Relaxed structures: Mg4GaSn

Films of Mg4GaSn with (101) faces were cut to different thicknesses. Each has the bulk's composition, and bare surfaces. Indices refer to the conventional cell of the ordered crystal (P4/mmm). On the cubic axes of the simpler crystal in which Ga and Sn aren't told apart, (101) is of the type {111}. The in-plane lattice was held at the bulk's, and all atoms relaxed.

Mg4GaSn (P4/mmm), relaxed in r2SCAN+D3(BJ)-ATM:
{"group": "P4/mmm", "cell": {"a": 4.63, "c": 6.637}, "sites": [["Ga", "1a", 0, 0, 0], ["Mg", "4i", 0, 0.5, 0.2363], ["Sn", "1d", 0.5, 0.5, 0.5]]}

The (101) surface of Mg4GaSn (P4/mmm), 3.8 Å film, relaxed in r2SCAN:
6
Lattice="8.1323 0 0 0 4.6547 0 0 0 15.007" pbc="T T F"
Mg 4.207 2.327 6.743
Mg 8.095 0 6.783
Ga 5.476 0 7.504
Sn 1.41 2.327 7.504
Mg 2.857 0 8.224
Mg 6.745 2.327 8.264

The (101) surface of Mg4GaSn (P4/mmm), 3.8 Å film, relaxed in PBEsol:
6
Lattice="8.1156 0 0 0 4.6435 0 0 0 15.007" pbc="T T F"
Mg 4.202 2.322 6.712
Mg 8.075 0 6.761
Ga 5.465 0 7.504
Sn 1.407 2.322 7.504
Mg 2.855 0 8.246
Mg 6.728 2.322 8.295

The (101) surface of Mg4GaSn (P4/mmm), 3.8 Å film, relaxed in r2SCAN+D3(BJ)-ATM:
6
Lattice="8.0924 0 0 0 4.6306 0 0 0 15.007" pbc="T T F"
Mg 4.189 2.315 6.729
Mg 8.053 0 6.771
Ga 5.449 0 7.504
Sn 1.403 2.315 7.504
Mg 2.845 0 8.236
Mg 6.709 2.315 8.278

The (101) surface of Mg4GaSn (P4/mmm), 7.6 Å film, relaxed in r2SCAN:
12
Lattice="8.1323 0 0 0 4.6547 0 0 0 18.8157" pbc="T T F"
Mg 8.019 0 6.707
Mg 4.273 2.327 6.791
Sn 1.407 2.327 7.23
Ga 5.465 0 7.573
Mg 2.805 0 8.43
Mg 6.822 2.327 8.582
Mg 1.473 2.327 10.233
Mg 5.491 0 10.385
Ga 2.831 0 11.242
Sn 6.888 2.327 11.586
Mg 4.023 2.327 12.024
Mg 0.277 0 12.109

The (101) surface of Mg4GaSn (P4/mmm), 7.6 Å film, relaxed in PBEsol:
12
Lattice="8.1156 0 0 0 4.6435 0 0 0 18.8157" pbc="T T F"
Mg 7.992 0 6.691
Mg 4.269 2.322 6.798
Sn 1.404 2.322 7.213
Ga 5.454 0 7.579
Mg 2.791 0 8.438
Mg 6.815 2.322 8.604
Mg 1.464 2.322 10.212
Mg 5.488 0 10.377
Ga 2.825 0 11.237
Sn 6.875 2.322 11.603
Mg 4.01 2.322 12.017
Mg 0.286 0 12.125

The (101) surface of Mg4GaSn (P4/mmm), 7.6 Å film, relaxed in r2SCAN+D3(BJ)-ATM:
12
Lattice="8.0924 0 0 0 4.6306 0 0 0 18.8157" pbc="T T F"
Mg 7.979 0 6.701
Mg 4.258 2.315 6.782
Sn 1.405 2.315 7.238
Ga 5.44 0 7.575
Mg 2.795 0 8.441
Mg 6.79 2.315 8.584
Mg 1.465 2.315 10.231
Mg 5.46 0 10.375
Ga 2.815 0 11.241
Sn 6.85 2.315 11.577
Mg 3.997 2.315 12.033
Mg 0.277 0 12.115

The (101) surface of Mg4GaSn (P4/mmm), 11.4 Å film, relaxed in r2SCAN:
18
Lattice="8.1323 0 0 0 4.6547 0 0 0 22.6244" pbc="T T F"
Mg 4.206 2.327 6.746
Mg 8.027 0 6.769
Sn 1.399 2.327 7.308
Ga 5.414 0 7.527
Mg 6.763 2.327 8.432
Mg 2.789 0 8.475
Mg 5.435 0 10.322
Mg 1.531 2.327 10.306
Ga 2.82 0 11.312
Sn 6.886 2.327 11.312
Mg 0.204 0 12.302
Mg 4.108 2.327 12.318
Mg 2.85 0 14.149
Mg 7.009 2.327 14.192
Ga 0.225 0 15.097
Sn 4.24 2.327 15.316
Mg 5.745 0 15.856
Mg 1.434 2.327 15.878

The (101) surface of Mg4GaSn (P4/mmm), 11.4 Å film, relaxed in PBEsol:
18
Lattice="8.1156 0 0 0 4.6435 0 0 0 22.6244" pbc="T T F"
Mg 4.213 2.322 6.741
Mg 8.017 0 6.754
Sn 1.411 2.322 7.302
Ga 5.414 0 7.523
Mg 6.764 2.322 8.441
Mg 2.792 0 8.488
Mg 5.423 0 10.314
Mg 1.53 2.322 10.299
Ga 2.814 0 11.312
Sn 6.872 2.322 11.312
Mg 0.205 0 12.31
Mg 4.098 2.322 12.326
Mg 2.836 0 14.136
Mg 6.979 2.322 14.183
Ga 0.214 0 15.101
Sn 4.217 2.322 15.323
Mg 5.727 0 15.87
Mg 1.415 2.322 15.883

The (101) surface of Mg4GaSn (P4/mmm), 11.4 Å film, relaxed in r2SCAN+D3(BJ)-ATM:
18
Lattice="8.0924 0 0 0 4.6306 0 0 0 22.6244" pbc="T T F"
Mg 4.193 2.315 6.747
Mg 7.988 0 6.766
Sn 1.398 2.315 7.319
Ga 5.392 0 7.537
Mg 6.735 2.315 8.445
Mg 2.779 0 8.49
Mg 5.409 0 10.324
Mg 1.525 2.315 10.311
Ga 2.806 0 11.312
Sn 6.852 2.315 11.312
Mg 0.203 0 12.301
Mg 4.087 2.315 12.314
Mg 2.833 0 14.134
Mg 6.97 2.315 14.18
Ga 0.22 0 15.087
Sn 4.214 2.315 15.306
Mg 5.717 0 15.858
Mg 1.419 2.315 15.877

The (101) surface of Mg4GaSn (P4/mmm), 15.2 Å film, relaxed in r2SCAN:
24
Lattice="8.1323 0 0 0 4.6547 0 0 0 26.4331" pbc="T T F"
Mg 7.971 0 6.767
Mg 4.188 2.327 6.787
Sn 1.356 2.327 7.288
Ga 5.389 0 7.559
Mg 2.751 0 8.439
Mg 6.74 2.327 8.467
Mg 5.408 0 10.343
Mg 1.449 2.327 10.276
Ga 2.747 0 11.279
Sn 6.848 2.327 11.381
Mg 4.036 2.327 12.162
Mg 0.161 0 12.325
Mg 2.823 0 14.108
Mg 7.079 2.327 14.271
Sn 4.267 2.327 15.052
Ga 0.237 0 15.154
Mg 5.708 0 16.091
Mg 1.535 2.327 16.157
Mg 0.232 0 17.994
Mg 4.376 2.327 17.966
Ga 5.727 0 18.874
Sn 1.627 2.327 19.145
Mg 6.928 2.327 19.647
Mg 3.145 0 19.666

The (101) surface of Mg4GaSn (P4/mmm), 15.2 Å film, relaxed in PBEsol:
24
Lattice="8.1156 0 0 0 4.6435 0 0 0 26.4331" pbc="T T F"
Mg 7.979 0 6.754
Mg 4.215 2.322 6.798
Sn 1.383 2.322 7.281
Ga 5.409 0 7.57
Mg 2.768 0 8.456
Mg 6.762 2.322 8.491
Mg 5.406 0 10.345
Mg 1.452 2.322 10.266
Ga 2.743 0 11.275
Sn 6.841 2.322 11.399
Mg 4.024 2.322 12.151
Mg 0.17 0 12.338
Mg 2.807 0 14.095
Mg 7.069 2.322 14.282
Sn 4.252 2.322 15.034
Ga 0.235 0 15.158
Mg 5.686 0 16.088
Mg 1.526 2.322 16.167
Mg 4.33 2.322 17.942
Mg 0.209 0 17.977
Ga 5.684 0 18.863
Sn 1.595 2.322 19.153
Mg 6.878 2.322 19.635
Mg 3.114 0 19.679

The (101) surface of Mg4GaSn (P4/mmm), 15.2 Å film, relaxed in r2SCAN+D3(BJ)-ATM:
24
Lattice="8.0924 0 0 0 4.6306 0 0 0 26.4331" pbc="T T F"
Mg 7.923 0 6.778
Mg 4.167 2.315 6.802
Sn 1.347 2.315 7.308
Ga 5.358 0 7.584
Mg 2.732 0 8.466
Mg 6.705 2.315 8.493
Mg 1.437 2.315 10.289
Mg 5.377 0 10.358
Ga 2.729 0 11.286
Sn 6.811 2.315 11.392
Mg 4.011 2.315 12.164
Mg 0.159 0 12.333
Mg 2.81 0 14.1
Mg 7.051 2.315 14.269
Sn 4.25 2.315 15.041
Ga 0.24 0 15.147
Mg 5.684 0 16.075
Mg 1.531 2.315 16.144
Mg 4.356 2.315 17.94
Mg 0.237 0 17.968
Ga 5.703 0 18.849
Sn 1.622 2.315 19.125
Mg 6.894 2.315 19.631
Mg 3.138 0 19.655
